Relaxed structures: CaWO4

Biaxial strain was applied to CaWO4 in the (001) plane. Positive strain is tensile. The atoms and the rest of the lattice relaxed, so that the only stress is the imposed one.

CaWO4 (I41/a), relaxed in LDA (VASP):
{"group": "I4_1/a", "origin": 2, "cell": {"a": 5.168, "c": 11.009}, "sites": [["Ca", "4a", 0, 0.25, 0.125], ["O", "16f", 0.1642, 0.4906, 0.7143], ["W", "4b", 0, 0.25, 0.625]]}

CaWO4 (I41/a), -0.75% biaxial strain in the (001) plane, relaxed in r2SCAN (our DFT code):
{"group": "I4_1/a", "origin": 2, "cell": {"a": 5.203, "c": 11.403}, "sites": [["Ca", "4a", 0, 0.25, 0.125], ["O", "16f", 0.1551, 0.4924, 0.7106], ["W", "4b", 0, 0.25, 0.625]]}

CaWO4 (I41/a), -0.75% biaxial strain in the (001) plane, relaxed in PBEsol (our DFT code):
{"group": "I4_1/a", "origin": 2, "cell": {"a": 5.184, "c": 11.314}, "sites": [["Ca", "4a", 0, 0.25, 0.125], ["O", "16f", 0.1573, 0.4927, 0.7116], ["W", "4b", 0, 0.25, 0.625]]}

CaWO4 (I41/a), -0.75% biaxial strain in the (001) plane, relaxed in LDA (VASP):
{"group": "I4_1/a", "origin": 2, "cell": {"a": 5.129, "c": 11.069}, "sites": [["Ca", "4a", 0, 0.25, 0.125], ["O", "16f", 0.1655, 0.4916, 0.7141], ["W", "4b", 0, 0.25, 0.625]]}

CaWO4 (I41/a), +0.75% biaxial strain in the (001) plane, relaxed in r2SCAN (our DFT code):
{"group": "I4_1/a", "origin": 2, "cell": {"a": 5.282, "c": 11.282}, "sites": [["Ca", "4b", 0, 0.25, 0.625], ["O", "16f", 0.1517, 0.4903, 0.2114], ["W", "4a", 0, 0.25, 0.125]]}

CaWO4 (I41/a), +0.75% biaxial strain in the (001) plane, relaxed in PBEsol (our DFT code):
{"group": "I4_1/a", "origin": 2, "cell": {"a": 5.263, "c": 11.192}, "sites": [["Ca", "4b", 0, 0.25, 0.625], ["O", "16f", 0.1539, 0.4906, 0.2124], ["W", "4a", 0, 0.25, 0.125]]}

CaWO4 (I41/a), +0.75% biaxial strain in the (001) plane, relaxed in LDA (VASP):
{"group": "I4_1/a", "origin": 2, "cell": {"a": 5.207, "c": 10.953}, "sites": [["Ca", "4a", 0, 0.25, 0.125], ["O", "16f", 0.1626, 0.4895, 0.7147], ["W", "4b", 0, 0.25, 0.625]]}

CaWO4 (I41/a), +1.5% biaxial strain in the (001) plane, relaxed in r2SCAN (our DFT code):
{"group": "I4_1/a", "origin": 2, "cell": {"a": 5.321, "c": 11.224}, "sites": [["Ca", "4a", 0, 0.25, 0.125], ["O", "16f", 0.1497, 0.4893, 0.7119], ["W", "4b", 0, 0.25, 0.625]]}

CaWO4 (I41/a), +1.5% biaxial strain in the (001) plane, relaxed in PBEsol (our DFT code):
{"group": "I4_1/a", "origin": 2, "cell": {"a": 5.302, "c": 11.135}, "sites": [["Ca", "4a", 0, 0.25, 0.125], ["O", "16f", 0.1519, 0.4896, 0.7129], ["W", "4b", 0, 0.25, 0.625]]}

CaWO4 (I41/a), +1.5% biaxial strain in the (001) plane, relaxed in LDA (VASP):
{"group": "I4_1/a", "origin": 2, "cell": {"a": 5.245, "c": 10.899}, "sites": [["Ca", "4a", 0, 0.25, 0.125], ["O", "16f", 0.1609, 0.4885, 0.715], ["W", "4b", 0, 0.25, 0.625]]}

CaWO4 (I41/a), +1.5% biaxial strain in the (001) plane, other dimensions held, relaxed in r2SCAN (our DFT code):
{"group": "I4_1/a", "origin": 2, "cell": {"a": 5.321, "c": 11.341}, "sites": [["Ca", "4a", 0, 0.25, 0.125], ["O", "16f", 0.1487, 0.4899, 0.711], ["W", "4b", 0, 0.25, 0.625]]}

CaWO4 (I41/a), +1.5% biaxial strain in the (001) plane, other dimensions held, relaxed in PBEsol (our DFT code):
{"group": "I4_1/a", "origin": 2, "cell": {"a": 5.302, "c": 11.251}, "sites": [["Ca", "4a", 0, 0.25, 0.125], ["O", "16f", 0.1507, 0.4903, 0.7121], ["W", "4b", 0, 0.25, 0.625]]}

CaWO4 (I41/a), +1.5% biaxial strain in the (001) plane, other dimensions held, relaxed in LDA (VASP):
{"group": "I4_1/a", "origin": 2, "cell": {"a": 5.245, "c": 11.009}, "sites": [["Ca", "4a", 0, 0.25, 0.125], ["O", "16f", 0.1594, 0.4893, 0.7142], ["W", "4b", 0, 0.25, 0.625]]}
